Relaxed structures from a DFT study of Mo on As's site in As2Se3 (P21/c)

They can include metastable forms and reference structures, such as a clean host or a free molecule. Learned potentials proposed many of the starting structures, and made any amorphous part.

A periodic cell (As23MoSe36, charge +3), relaxed in r2SCAN+rVV10:
60
Lattice="0 9.9959 0 0.1042 0 12.0943 12.9675 0 0.0064" pbc="T T T"
As 3.75 6.75 0.135
As 8.125 6.843 0.15
As 12.467 6.829 0.121
Se 4.384 8.78 1.216
Se 0.114 8.853 1.22
Se 8.759 8.872 1.237
Se 10.525 2.122 1.392
Se 1.988 2.019 1.462
Se 6.345 2.058 1.582
Se 6.603 5.918 1.837
Se 10.873 5.957 1.764
Se 2.224 5.913 1.852
As 1.671 8.022 2.882
As 5.966 7.995 2.881
As 10.347 8.043 2.856
As 9.146 3.1 3.069
As 0.548 3.015 3.151
As 4.878 3.037 3.3
Se 4.285 0.867 4.185
Se 12.476 1.057 4.242
Se 9.013 1.013 4.358
Se 10.911 4.326 4.571
Se 4.61 6.929 4.601
Se 0.264 6.987 4.58
Se 8.918 7.052 4.592
Se 2.057 3.721 4.881
Se 6.509 3.738 4.958
Mo 10.92 2.325 5.664
As 2.713 1.63 5.868
As 7.174 1.675 5.96
As 6.025 8.137 6.194
As 1.687 8.162 6.184
As 10.365 8.205 6.211
Se 8.903 2.729 7.278
Se 2.321 6.12 7.258
Se 6.696 6.124 7.298
Se 10.967 6.147 7.271
Se 12.39 2.794 7.447
Se 4.103 2.866 7.474
Se 4.479 9.038 7.877
Se 0.17 9.064 7.87
Se 8.843 9.069 7.918
As 3.88 6.946 8.919
As 8.244 6.974 8.948
As 12.581 6.973 8.92
As 2.862 1.858 9.271
As 6.835 1.905 9.423
As 11.159 1.834 9.454
Se 10.746 4.085 10.228
Se 2.289 3.963 10.257
Se 6.477 4.143 10.276
Se 2.484 7.999 10.624
Se 6.805 8.014 10.63
Se 11.159 8.013 10.603
Se 4.768 1.154 10.786
Se 12.914 1.171 10.939
Se 8.534 1.205 10.999
As 0.678 3.232 11.934
As 9.163 3.371 11.911
As 5.049 3.272 12.058

A periodic cell (As23MoSe36, charge +1, atomic moments summing to 1.7 μB), relaxed in r2SCAN+rVV10:
60
Lattice="0 9.9959 0 0.1042 0 12.0943 12.9675 0 0.0064" pbc="T T T"
As 3.772 6.739 0.175
As 8.141 6.785 0.2
As 12.454 6.773 0.19
Se 0.158 8.842 1.19
Se 4.428 8.81 1.182
Se 8.777 8.861 1.2
Se 1.974 2.089 1.444
Se 10.584 2.099 1.406
Se 6.246 2.073 1.462
Se 2.259 5.918 1.906
Se 6.625 5.938 1.916
Se 10.923 5.978 1.926
As 1.697 8.05 2.886
As 5.989 8.061 2.872
As 10.391 8.136 2.854
As 0.495 3.018 3.14
As 9.231 3.154 3.12
As 4.87 3.094 3.2
Se 12.79 0.845 4.154
Se 4.285 0.956 4.156
Se 8.856 1.009 4.323
Se 4.602 7.026 4.597
Se 0.25 7.071 4.596
Se 8.995 7.234 4.64
Se 10.792 3.788 4.835
Se 1.982 3.762 4.878
Se 6.513 3.827 4.857
Mo 11.068 1.486 5.676
As 2.757 1.727 5.887
As 7.069 1.787 5.922
As 1.691 8.232 6.211
As 5.99 8.252 6.203
As 10.351 8.445 6.283
Se 2.344 6.167 7.223
Se 6.684 6.206 7.235
Se 11.04 6.322 7.181
Se 12.432 2.651 7.401
Se 8.576 2.85 7.515
Se 4.161 2.964 7.463
Se 4.47 9.056 7.93
Se 0.25 9.061 7.998
Se 8.792 9.101 8.008
As 3.895 6.93 8.922
As 8.229 6.938 8.939
As 12.583 6.93 8.947
As 7.032 1.922 9.249
As 2.767 1.97 9.213
As 11.28 1.734 9.344
Se 10.749 3.958 10.137
Se 2.172 4.096 10.182
Se 6.483 4.083 10.179
Se 2.489 7.95 10.643
Se 6.82 7.942 10.66
Se 11.158 7.95 10.654
Se 4.34 1.203 10.891
Se 13.026 1.16 10.92
Se 8.519 1.178 10.986
As 0.653 3.263 11.891
As 4.963 3.281 11.923
As 9.23 3.283 11.908

A periodic cell (As23MoSe36, charge -1), relaxed in r2SCAN+rVV10:
60
Lattice="0 9.9959 0 0.1042 0 12.0943 12.9675 0 0.0064" pbc="T T T"
As 3.823 6.71 0.209
As 8.168 6.767 0.206
As 12.478 6.769 0.218
Se 0.241 8.837 1.182
Se 4.488 8.79 1.191
Se 8.765 8.866 1.182
Se 6.206 2.074 1.447
Se 10.544 2.174 1.396
Se 1.899 2.122 1.481
Se 2.284 5.92 1.93
Se 6.674 5.928 1.944
Se 10.947 6.028 1.978
As 10.433 8.228 2.836
As 1.737 8.059 2.92
As 6.041 8.051 2.894
As 9.186 3.334 3.083
As 0.375 3.066 3.156
As 4.8 3.077 3.183
Se 12.671 0.798 4.118
Se 4.2 0.938 4.133
Se 8.804 1.107 4.176
Se 4.634 7.004 4.596
Se 0.269 7.137 4.641
Se 9.115 7.487 4.697
Se 10.675 3.748 4.893
Se 1.915 3.761 4.857
Se 6.415 3.805 4.856
Mo 10.954 1.299 5.655
As 7.091 1.74 5.843
As 2.658 1.715 5.86
As 6.054 8.21 6.213
As 1.766 8.253 6.258
As 10.384 8.999 6.293
Se 11.056 6.628 7.141
Se 2.419 6.143 7.206
Se 6.718 6.153 7.242
Se 12.417 2.509 7.343
Se 4.096 2.899 7.444
Se 8.575 2.809 7.462
Se 4.54 9.021 7.951
Se 8.616 9.181 8.011
Se 0.474 9.049 8.138
As 3.956 6.886 8.924
As 12.584 6.904 8.93
As 8.285 6.972 8.905
As 7.032 1.893 9.206
As 2.692 1.951 9.212
As 11.322 1.655 9.284
Se 10.756 3.905 10.04
Se 6.436 4.058 10.131
Se 2.138 4.091 10.162
Se 2.546 7.894 10.657
Se 6.825 7.883 10.669
Se 11.198 7.944 10.674
Se 4.277 1.174 10.884
Se 13.033 1.147 10.951
Se 8.49 1.193 10.975
As 9.246 3.31 11.846
As 0.617 3.266 11.898
As 4.928 3.254 11.885

A periodic cell (As23MoSe36, charge -1, atomic moments summing to 1.8 μB), relaxed in r2SCAN+rVV10:
60
Lattice="0 9.9959 0 0.1042 0 12.0943 12.9675 0 0.0064" pbc="T T T"
As 3.808 6.715 0.228
As 8.207 6.77 0.219
As 12.472 6.759 0.217
Se 0.208 8.838 1.177
Se 4.481 8.8 1.19
Se 8.789 8.886 1.169
Se 6.208 2.071 1.434
Se 10.56 2.183 1.387
Se 1.877 2.117 1.484
Se 2.28 5.948 1.97
Se 6.711 5.959 1.969
Se 10.943 6.055 1.994
As 10.448 8.268 2.838
As 1.694 8.092 2.934
As 6.047 8.087 2.891
As 9.141 3.301 3.045
As 0.344 3.015 3.21
As 4.792 3.072 3.165
Se 4.194 0.936 4.116
Se 12.661 0.871 4.113
Se 8.767 1.078 4.122
Se 4.658 7.035 4.61
Se 0.227 7.15 4.651
Se 9.101 7.489 4.694
Se 6.401 3.793 4.846
Se 1.943 3.779 4.869
Se 10.597 3.826 4.864
Mo 10.831 1.451 5.773
As 7.077 1.704 5.794
As 2.642 1.718 5.85
As 6.07 8.228 6.229
As 1.711 8.272 6.272
As 10.334 8.864 6.324
Se 2.406 6.162 7.205
Se 6.773 6.168 7.236
Se 11.037 6.388 7.203
Se 12.568 2.492 7.352
Se 8.632 2.767 7.37
Se 4.088 2.896 7.449
Se 4.556 9.008 7.972
Se 8.701 9.155 8.043
Se 0.359 9.018 8.119
As 12.564 6.825 8.93
As 3.943 6.875 8.927
As 8.353 6.912 8.921
As 11.333 1.774 9.249
As 2.706 1.931 9.221
As 7.084 1.886 9.184
Se 10.756 4 10.042
Se 6.471 4.051 10.096
Se 2.15 4.073 10.178
Se 2.537 7.889 10.66
Se 6.867 7.856 10.657
Se 11.192 7.917 10.672
Se 4.321 1.163 10.87
Se 12.983 1.169 10.941
Se 8.537 1.209 10.956
As 9.258 3.335 11.839
As 4.956 3.249 11.858
As 0.612 3.269 11.898

A periodic cell (As23MoSe36, charge -3), relaxed in r2SCAN+rVV10:
60
Lattice="0 9.9959 0 0.1042 0 12.0943 12.9675 0 0.0064" pbc="T T T"
As 3.82 6.64 0.287
As 8.204 6.755 0.259
As 12.437 6.806 0.262
Se 4.492 8.736 1.227
Se 0.28 8.879 1.183
Se 8.678 8.915 1.178
Se 10.617 2.244 1.346
Se 6.234 2.008 1.414
Se 1.868 2.143 1.571
Se 2.25 5.918 2.007
Se 6.724 5.915 2.027
Se 10.917 6.168 2.07
As 10.405 8.411 2.831
As 6.039 8.038 2.949
As 9.175 3.355 3.013
As 1.679 8.073 2.984
As 4.724 2.979 3.096
As 0.408 3.093 3.253
Se 4.21 0.852 4.1
Se 8.862 1.172 4.135
Se 12.511 1.038 4.197
Se 4.65 6.983 4.662
Se 0.171 7.198 4.702
Se 6.281 3.766 4.804
Se 9.194 7.774 4.796
Se 2.108 3.78 4.861
Se 10.461 4 4.914
As 7.021 1.688 5.693
As 2.657 1.696 5.87
Mo 10.803 1.678 5.953
As 1.718 8.238 6.324
As 6.082 8.165 6.288
As 10.361 9.309 6.395
Se 12.812 2.638 7.219
Se 2.375 6.098 7.248
Se 6.801 6.088 7.241
Se 8.53 2.822 7.259
Se 11.049 6.373 7.254
Se 4.103 2.794 7.498
Se 4.569 8.925 8.035
Se 8.588 9.144 8.095
Se 0.45 9.007 8.186
As 11.229 1.723 8.611
As 8.397 6.883 8.902
As 3.939 6.772 8.95
As 12.53 6.794 8.958
As 7.109 1.807 9.137
As 2.615 1.842 9.278
Se 10.673 3.955 9.802
Se 6.459 3.973 10.064
Se 2.224 4.017 10.216
Se 6.832 7.734 10.685
Se 2.569 7.806 10.699
Se 11.165 7.929 10.708
Se 0.14 1.122 10.86
Se 4.295 1.082 10.891
Se 8.626 1.182 10.862
As 9.343 3.332 11.686
As 4.967 3.168 11.83
As 0.568 3.145 11.863

A periodic cell (As23MoSe36, charge -2, atomic moments summing to 1 μB), relaxed in r2SCAN+rVV10:
60
Lattice="0 9.9959 0 0.1042 0 12.0943 12.9675 0 0.0064" pbc="T T T"
As 8.162 6.747 0.243
As 12.456 6.785 0.232
As 3.809 6.669 0.252
Se 4.478 8.755 1.218
Se 0.231 8.853 1.191
Se 8.704 8.875 1.194
Se 6.223 2.027 1.427
Se 10.595 2.217 1.371
Se 1.866 2.151 1.47
Se 2.246 5.936 1.978
Se 6.69 5.921 2.011
Se 10.937 6.104 2.023
As 10.411 8.32 2.845
As 6.02 8.043 2.944
As 9.183 3.344 3.039
As 1.698 8.088 2.957
As 4.78 3.017 3.146
As 0.349 3.072 3.196
Se 4.176 0.886 4.104
Se 12.614 0.926 4.104
Se 8.839 1.113 4.094
Se 4.618 6.989 4.643
Se 0.212 7.189 4.676
Se 9.138 7.61 4.749
Se 1.988 3.784 4.835
Se 6.371 3.758 4.832
Se 10.582 3.88 4.877
Mo 10.851 1.468 5.783
As 2.602 1.698 5.82
As 7.128 1.68 5.755
As 6.058 8.173 6.267
As 1.735 8.261 6.301
As 10.37 9.144 6.296
Se 2.373 6.128 7.231
Se 11.048 6.546 7.196
Se 12.626 2.531 7.324
Se 8.668 2.766 7.332
Se 6.721 6.099 7.261
Se 4.083 2.828 7.433
Se 4.542 8.972 8.003
Se 8.567 9.15 8.04
Se 0.461 9.045 8.173
As 3.938 6.824 8.937
As 8.285 6.939 8.927
As 12.553 6.867 8.939
As 7.146 1.821 9.135
As 11.375 1.76 9.169
As 2.696 1.886 9.208
Se 10.766 3.989 9.985
Se 6.498 3.995 10.079
Se 2.184 4.043 10.159
Se 2.549 7.844 10.683
Se 6.797 7.815 10.707
Se 11.179 7.945 10.694
Se 4.321 1.126 10.856
Se 8.599 1.185 10.918
Se 12.982 1.177 10.936
As 4.993 3.203 11.831
As 9.286 3.324 11.796
As 0.611 3.282 11.874

A periodic cell (As23MoSe36, atomic moments summing to 0.9 μB), relaxed in r2SCAN+rVV10:
60
Lattice="0 9.9959 0 0.1042 0 12.0943 12.9675 0 0.0064" pbc="T T T"
As 3.818 6.71 0.203
As 8.197 6.786 0.203
As 12.495 6.777 0.209
Se 4.481 8.793 1.179
Se 0.239 8.851 1.174
Se 8.802 8.887 1.172
Se 6.202 2.087 1.447
Se 10.528 2.181 1.4
Se 1.901 2.113 1.465
Se 2.291 5.93 1.939
Se 6.7 5.959 1.942
Se 10.96 6.036 1.966
As 10.456 8.234 2.822
As 1.738 8.07 2.914
As 6.04 8.077 2.883
As 9.176 3.319 3.097
As 0.388 3.027 3.163
As 4.802 3.093 3.182
Se 12.716 0.806 4.129
Se 4.207 0.949 4.123
Se 8.807 1.097 4.211
Se 4.649 7.021 4.597
Se 0.269 7.13 4.627
Se 9.087 7.444 4.663
Se 1.906 3.759 4.878
Se 6.422 3.809 4.859
Se 10.701 3.75 4.879
Mo 10.972 1.334 5.653
As 2.684 1.716 5.863
As 7.067 1.745 5.855
As 1.754 8.245 6.25
As 6.045 8.229 6.215
As 10.353 8.777 6.298
Se 11.054 6.505 7.148
Se 2.414 6.144 7.202
Se 6.764 6.179 7.228
Se 12.364 2.536 7.346
Se 4.109 2.916 7.447
Se 8.564 2.799 7.469
Se 4.539 9.017 7.958
Se 8.726 9.165 8.034
Se 0.4 9.036 8.097
As 3.951 6.88 8.922
As 8.315 6.945 8.921
As 12.59 6.894 8.935
As 7.007 1.907 9.217
As 2.706 1.956 9.21
As 11.253 1.704 9.328
Se 10.721 3.947 10.076
Se 6.418 4.069 10.127
Se 2.136 4.092 10.164
Se 2.54 7.893 10.648
Se 6.856 7.896 10.652
Se 11.204 7.944 10.666
Se 4.281 1.178 10.886
Se 12.998 1.163 10.926
Se 8.471 1.205 10.984
As 0.612 3.271 11.889
As 4.916 3.265 11.89
As 9.203 3.325 11.869

A periodic cell (As23MoSe36, atomic moments summing to 2.6 μB), relaxed in r2SCAN+rVV10:
60
Lattice="0 9.9959 0 0.1042 0 12.0943 12.9675 0 0.0064" pbc="T T T"
As 3.797 6.72 0.201
As 12.465 6.731 0.193
As 8.171 6.757 0.204
Se 0.158 8.812 1.172
Se 4.462 8.801 1.18
Se 8.794 8.852 1.177
Se 10.573 2.135 1.411
Se 1.951 2.087 1.477
Se 6.216 2.066 1.454
Se 2.281 5.938 1.936
Se 6.66 5.953 1.941
Se 10.935 5.982 1.941
As 10.416 8.162 2.844
As 1.692 8.084 2.891
As 6.019 8.081 2.883
As 9.184 3.198 3.119
As 0.407 2.974 3.203
As 4.8 3.075 3.174
Se 4.22 0.944 4.145
Se 12.671 0.899 4.192
Se 8.801 1.02 4.244
Se 4.633 7.035 4.605
Se 0.267 7.092 4.611
Se 9.006 7.275 4.631
Se 10.671 3.883 4.845
Se 1.985 3.788 4.859
Se 6.412 3.812 4.85
Mo 10.899 1.632 5.848
As 7.045 1.747 5.842
As 2.672 1.744 5.872
As 1.707 8.246 6.231
As 6.028 8.229 6.227
As 10.374 8.444 6.292
Se 2.364 6.157 7.22
Se 6.719 6.166 7.235
Se 11.052 6.302 7.181
Se 12.619 2.718 7.417
Se 8.605 2.8 7.413
Se 4.112 2.932 7.472
Se 4.524 9.027 7.963
Se 0.258 9.054 8.01
Se 8.816 9.073 8.031
As 3.917 6.893 8.923
As 8.257 6.901 8.945
As 12.599 6.907 8.942
As 11.381 1.839 9.25
As 2.731 1.943 9.223
As 7.075 1.892 9.216
Se 10.77 4.018 10.128
Se 6.482 4.052 10.132
Se 2.175 4.073 10.202
Se 2.52 7.913 10.649
Se 6.831 7.893 10.664
Se 11.184 7.924 10.655
Se 4.34 1.171 10.875
Se 13.004 1.176 10.94
Se 8.563 1.19 10.951
As 4.961 3.246 11.887
As 0.655 3.256 11.928
As 9.255 3.298 11.883

A periodic cell (As23MoSe36, charge +2, atomic moments summing to 0.9 μB), relaxed in r2SCAN+rVV10:
60
Lattice="0 9.9959 0 0.1042 0 12.0943 12.9675 0 0.0064" pbc="T T T"
As 3.74 6.751 0.145
As 12.46 6.824 0.127
As 8.125 6.836 0.161
Se 4.395 8.781 1.214
Se 0.112 8.86 1.214
Se 8.758 8.875 1.226
Se 10.558 2.136 1.393
Se 2.01 2.028 1.466
Se 6.308 2.059 1.55
Se 6.605 5.908 1.849
Se 10.873 5.964 1.772
Se 2.217 5.911 1.858
As 10.353 8.062 2.849
As 1.656 8.025 2.879
As 5.971 7.996 2.875
As 9.134 3.091 3.053
As 0.567 3.026 3.183
As 4.883 3.053 3.297
Se 4.312 0.876 4.181
Se 12.499 1.069 4.171
Se 8.989 0.993 4.328
Se 10.797 4.316 4.596
Se 4.612 6.935 4.601
Se 0.25 6.979 4.576
Se 8.912 7.112 4.591
Se 2.082 3.732 4.904
Se 6.531 3.741 4.953
Mo 10.826 2.286 5.664
As 2.752 1.649 5.88
As 7.163 1.665 5.946
As 1.66 8.17 6.183
As 6.018 8.155 6.195
As 10.382 8.22 6.221
Se 8.86 2.678 7.35
Se 2.325 6.131 7.252
Se 6.689 6.142 7.294
Se 10.957 6.143 7.268
Se 12.476 2.563 7.416
Se 4.162 2.886 7.476
Se 0.149 9.018 7.897
Se 4.474 9.047 7.883
Se 8.846 9.061 7.931
As 12.571 6.919 8.932
As 3.874 6.951 8.92
As 8.239 6.968 8.955
As 2.874 1.891 9.259
As 6.854 1.888 9.431
As 11.217 1.869 9.418
Se 2.297 4.01 10.232
Se 10.751 4.096 10.212
Se 6.494 4.135 10.253
Se 2.475 7.996 10.629
Se 6.806 8.009 10.64
Se 11.16 8.006 10.606
Se 4.678 1.18 10.834
Se 12.968 1.198 10.939
Se 8.515 1.221 11.021
As 0.72 3.253 11.933
As 9.181 3.376 11.911
As 5.021 3.297 12.038

A periodic cell (As23MoSe36, charge +3), relaxed in r2SCAN+rVV10:
60
Lattice="0 9.9959 0 0.1042 0 12.0943 12.9675 0 0.0064" pbc="T T T"
As 9.045 3.048 0.04
As 8.119 6.744 0.143
As 3.786 6.807 0.145
As 12.512 6.826 0.162
Se 4.458 8.834 1.222
Se 8.77 8.782 1.179
Se 0.115 8.887 1.185
Se 1.894 2.054 1.386
Se 6.313 2.076 1.394
Se 10.532 1.987 1.552
Se 6.582 5.901 1.854
Se 10.973 5.929 1.851
Se 2.245 5.983 1.853
As 6.005 7.998 2.886
As 10.354 8.02 2.86
As 1.681 8.089 2.874
As 0.528 3.043 3.182
As 9.07 3.096 3.248
As 4.976 3.151 3.162
Se 8.459 0.873 4.056
Se 12.928 0.9 4.159
Se 4.625 0.975 4.312
Se 0.292 7.029 4.58
Se 4.604 6.954 4.592
Se 8.972 6.966 4.581
Se 2.201 3.793 4.789
Se 6.525 3.825 4.896
Se 10.688 3.765 4.891
As 6.829 1.544 5.682
As 11.229 1.578 5.725
As 2.802 1.782 5.902
As 6.034 8.13 6.195
As 1.701 8.224 6.195
As 10.382 8.161 6.188
Se 2.323 6.172 7.246
Se 6.704 6.11 7.284
Se 11.063 6.148 7.271
Se 12.434 2.804 7.553
Se 4.12 2.947 7.563
Se 8.843 2.858 7.746
Se 4.548 9.033 7.902
Se 8.821 9.032 7.874
Se 0.182 9.125 7.898
As 3.887 6.948 8.925
As 8.264 6.945 8.933
As 12.624 7.013 8.925
As 7.129 1.916 9.191
As 2.728 1.874 9.267
Mo 10.892 2.542 9.368
Se 2.045 3.992 10.212
Se 6.62 4.024 10.205
Se 9.067 1.132 10.622
Se 10.72 4.479 10.565
Se 2.505 8.024 10.624
Se 6.853 7.98 10.634
Se 11.164 7.972 10.636
Se 12.437 1.299 10.788
Se 4.357 1.182 10.91
As 0.55 3.229 11.94
As 4.99 3.287 11.872

A periodic cell (As23MoSe36, charge +3, atomic moments summing to 1.6 μB), relaxed in r2SCAN+rVV10:
60
Lattice="0 9.9959 0 0.1042 0 12.0943 12.9675 0 0.0064" pbc="T T T"
As 3.771 6.801 0.208
As 8.115 6.808 0.196
As 12.632 7.076 0.253
Se 4.398 8.847 1.262
Se 8.693 8.864 1.275
Se 6.268 2.126 1.436
Se 1.943 2.237 1.424
Se 0.077 9.154 1.359
Se 10.604 2.012 1.496
Se 1.989 6.084 1.774
Se 11.075 6.094 1.83
Se 6.589 5.967 1.891
As 5.987 8.066 2.921
As 1.706 8.189 2.939
As 10.374 8.17 2.861
As 9.124 3.096 3.134
As 4.834 3.162 3.143
As 0.528 3.149 3.197
Se 8.375 0.973 4.015
Se 0.07 0.969 4.133
Se 4.246 1.04 4.14
Se 0.279 7.071 4.605
Se 9.07 7.078 4.623
Se 4.604 7.041 4.663
Se 6.402 3.919 4.845
Se 10.684 3.694 4.892
Se 2.102 3.93 4.871
As 11.164 1.461 5.625
As 6.957 1.8 5.807
As 2.769 1.878 5.894
As 10.651 8.069 6.175
As 1.657 8.231 6.237
As 5.99 8.33 6.208
Se 6.945 6.386 7.26
Se 8.479 2.891 7.422
Se 11.023 6.03 7.37
Se 2.098 6.204 7.402
Se 4.209 3.041 7.516
Se 12.362 2.099 7.625
Se 4.455 9.055 7.93
Se 9.199 9.296 7.886
Se 0.11 9.007 8.101
As 3.879 6.943 8.933
As 8.39 7.185 9.015
As 7.058 1.925 9.109
As 12.544 6.854 9.053
As 2.796 1.963 9.201
Mo 11.034 0.767 9.36
Se 10.915 3.228 9.922
Se 2.034 4.031 10.17
Se 6.655 4.022 10.166
Se 11.091 8.249 10.593
Se 8.826 0.966 10.734
Se 2.573 8.032 10.655
Se 6.815 8.015 10.654
Se 0.114 0.893 10.876
Se 4.344 1.239 10.91
As 0.495 3.104 11.805
As 9.406 3.071 11.851
As 5.032 3.321 11.871

A periodic cell (As23MoSe36, charge +1), relaxed in r2SCAN+rVV10:
60
Lattice="0 9.9959 0 0.1042 0 12.0943 12.9675 0 0.0064" pbc="T T T"
As 8.123 6.768 0.148
As 3.784 6.788 0.153
As 12.508 6.798 0.168
Se 4.459 8.827 1.204
Se 8.783 8.823 1.169
Se 0.148 8.879 1.165
Se 6.273 1.967 1.49
Se 1.932 2.076 1.484
Se 10.638 1.928 1.568
Se 6.6 5.913 1.85
Se 10.976 5.946 1.871
Se 2.266 5.977 1.883
As 10.37 8.055 2.846
As 6.006 8.014 2.876
As 1.689 8.104 2.87
As 4.854 3.014 3.213
As 9.107 3.018 3.189
As 0.561 3.072 3.229
Se 8.513 0.868 4.132
Se 4.286 0.897 4.239
Se 12.921 0.921 4.179
Se 0.292 7.042 4.576
Se 4.592 6.983 4.576
Se 8.986 6.98 4.56
Se 2.166 3.816 4.893
Se 6.445 3.79 4.864
Se 10.634 3.76 4.904
As 11.24 1.619 5.796
As 7.046 1.692 5.868
As 2.752 1.754 5.944
As 10.412 8.127 6.185
As 1.689 8.238 6.206
As 6.006 8.183 6.181
Se 2.345 6.183 7.249
Se 6.668 6.149 7.254
Se 11.042 6.101 7.286
Se 8.507 2.919 7.5
Se 12.609 2.671 7.552
Se 4.176 2.943 7.559
Se 8.813 9.03 7.82
Se 0.173 9.063 7.934
Se 4.528 9.072 7.904
As 12.617 6.944 8.943
As 3.904 6.973 8.922
As 8.227 6.961 8.915
As 7.076 1.878 9.142
As 2.736 2.03 9.299
Mo 11.076 2.386 9.433
Se 6.657 3.946 10.268
Se 2.241 4.178 10.288
Se 9.215 1.067 10.41
Se 10.507 4.384 10.516
Se 2.506 8.02 10.628
Se 6.832 7.988 10.634
Se 11.198 7.973 10.641
Se 4.283 1.174 10.947
Se 12.646 1.445 10.922
As 5.032 3.215 11.952
As 0.736 3.387 11.994
As 9.255 2.886 12.058

A periodic cell (As23MoSe36, charge +1, atomic moments summing to 1.7 μB), relaxed in r2SCAN+rVV10:
60
Lattice="0 9.9959 0 0.1042 0 12.0943 12.9675 0 0.0064" pbc="T T T"
As 3.774 6.776 0.145
As 8.129 6.77 0.152
As 12.484 6.806 0.157
Se 4.445 8.816 1.198
Se 8.777 8.827 1.177
Se 0.132 8.879 1.163
Se 6.273 1.968 1.496
Se 10.623 2.017 1.501
Se 1.898 2.08 1.456
Se 6.603 5.909 1.852
Se 2.243 5.967 1.866
Se 10.966 5.951 1.87
As 10.371 8.066 2.847
As 5.998 8.011 2.868
As 1.672 8.091 2.862
As 9.083 3.057 3.149
As 4.863 3.016 3.224
As 0.557 3.081 3.232
Se 8.497 0.896 4.084
Se 4.318 0.888 4.244
Se 12.915 0.937 4.166
Se 0.272 7.034 4.569
Se 4.59 6.988 4.577
Se 8.982 7.007 4.566
Se 2.184 3.805 4.879
Se 6.45 3.814 4.869
Se 10.619 3.789 4.866
As 11.199 1.642 5.745
As 7.078 1.716 5.854
As 2.788 1.752 5.945
As 1.673 8.232 6.193
As 6.006 8.191 6.18
As 10.403 8.154 6.193
Se 2.34 6.181 7.236
Se 11.024 6.116 7.281
Se 6.665 6.155 7.25
Se 12.589 2.564 7.53
Se 8.536 2.962 7.51
Se 4.201 2.946 7.577
Se 8.809 9.064 7.835
Se 0.168 9.057 7.927
Se 4.512 9.066 7.898
As 12.604 6.94 8.939
As 3.892 6.964 8.915
As 8.227 6.977 8.905
As 7.121 1.9 9.168
As 2.749 1.981 9.286
Mo 11.014 2.333 9.382
Se 6.623 3.965 10.263
Se 2.208 4.118 10.275
Se 10.497 4.426 10.448
Se 9.141 1.041 10.505
Se 2.493 8.008 10.624
Se 6.825 7.975 10.637
Se 11.186 7.989 10.629
Se 4.311 1.164 10.942
Se 12.707 1.418 10.894
As 9.219 2.987 12.008
As 5.018 3.206 11.963
As 0.656 3.384 11.995

A periodic cell (As23MoSe36, charge -1, atomic moments summing to 1.8 μB), relaxed in r2SCAN+rVV10:
60
Lattice="0 9.9959 0 0.1042 0 12.0943 12.9675 0 0.0064" pbc="T T T"
As 12.646 6.607 0.196
As 3.867 6.73 0.177
As 8.258 6.811 0.158
Se 0.212 8.769 1.078
Se 4.532 8.832 1.15
Se 8.985 8.865 1.143
Se 1.705 1.971 1.209
Se 6.147 2.138 1.493
Se 10.447 2.078 1.493
Se 11.054 5.9 1.916
Se 2.371 5.963 1.885
Se 6.739 6.005 1.88
As 6.133 8.137 2.82
As 10.567 8.092 2.82
As 1.73 8.201 2.868
As 0.359 2.639 3.146
As 4.744 3.076 3.294
As 9.112 3.092 3.299
Se 0.224 0.51 4.137
Se 4.261 0.911 4.219
Se 8.443 0.956 4.212
Se 0.394 7.011 4.551
Se 4.782 7.119 4.588
Se 9.134 7.175 4.587
Se 1.954 3.685 4.75
Se 10.655 3.654 5.04
Se 6.323 3.876 4.974
As 2.556 1.664 5.837
As 6.999 1.782 5.948
As 1.797 8.19 6.182
As 10.677 8.254 6.162
As 6.135 8.368 6.2
As 11.237 1.633 6.318
Se 2.547 6.112 7.149
Se 11.066 6.153 7.233
Se 7.039 6.407 7.242
Se 3.96 2.897 7.513
Se 12.633 2.829 7.72
Se 8.417 3.053 7.651
Se 0.32 8.962 7.949
Se 4.588 9.084 7.929
Se 9.2 9.391 7.877
As 12.701 6.808 8.904
As 4.04 6.923 8.875
Mo 10.554 1.882 8.952
As 8.541 7.25 8.958
As 2.597 1.863 9.233
As 6.819 2.118 9.292
Se 1.896 3.945 10.18
Se 10.556 4.112 10.179
Se 6.302 4.202 10.323
Se 11.34 7.798 10.646
Se 2.59 7.892 10.584
Se 6.979 8.07 10.64
Se 12.293 1.099 10.725
Se 8.626 1.341 10.804
Se 4.272 1.196 10.895
As 0.242 3.075 11.77
As 4.75 3.264 12
As 9.185 3.398 12.01

A periodic cell (As23MoSe36, charge -3, atomic moments summing to 1.7 μB), relaxed in r2SCAN+rVV10:
60
Lattice="0 9.9959 0 0.1042 0 12.0943 12.9675 0 0.0064" pbc="T T T"
As 8.006 6.753 0.146
As 3.713 6.684 0.184
As 12.386 6.68 0.181
Se 0.075 8.774 1.122
Se 1.824 1.865 1.155
Se 4.352 8.76 1.218
Se 8.703 8.822 1.175
Se 6.332 2.014 1.441
Se 10.587 2.048 1.459
Se 2.175 5.856 1.828
Se 6.521 5.861 1.965
Se 10.86 5.947 1.956
As 5.942 7.999 2.887
As 1.625 8.107 2.859
As 10.299 8.13 2.869
As 0.543 2.583 3.101
As 4.946 2.963 3.242
As 9.235 3.1 3.242
Se 0.377 0.48 4.139
Se 8.677 0.954 4.248
Se 4.492 0.818 4.325
Se 0.283 6.966 4.57
Se 2.18 3.629 4.664
Se 4.571 7.04 4.652
Se 8.961 7.345 4.738
Se 6.501 3.813 4.882
Se 10.74 3.857 4.921
As 2.713 1.63 5.829
As 7.211 1.739 5.969
As 11.394 1.845 6.235
As 1.712 8.129 6.185
As 5.972 8.279 6.239
As 10.617 8.518 6.245
Se 2.397 6.064 7.207
Se 10.908 6.322 7.23
Se 6.651 6.217 7.357
Se 4.097 2.921 7.48
Se 12.825 3.02 7.623
Se 8.573 3.201 7.581
Se 0.26 8.977 7.943
Se 4.441 9.035 7.955
Se 9.481 9.717 8.014
Mo 10.715 2.029 8.775
As 3.901 6.872 8.933
As 12.494 6.868 8.942
As 8.194 6.875 8.998
As 2.736 1.904 9.218
As 7.006 2.26 9.249
Se 2.079 3.976 10.22
Se 10.78 4.179 10.231
Se 6.486 4.299 10.378
Se 12.471 1.129 10.568
Se 2.449 7.895 10.62
Se 8.82 1.394 10.689
Se 11.112 7.909 10.655
Se 6.766 7.957 10.657
Se 4.424 1.169 10.833
As 0.361 3.04 11.733
As 4.929 3.189 12.017
As 9.356 3.412 11.981
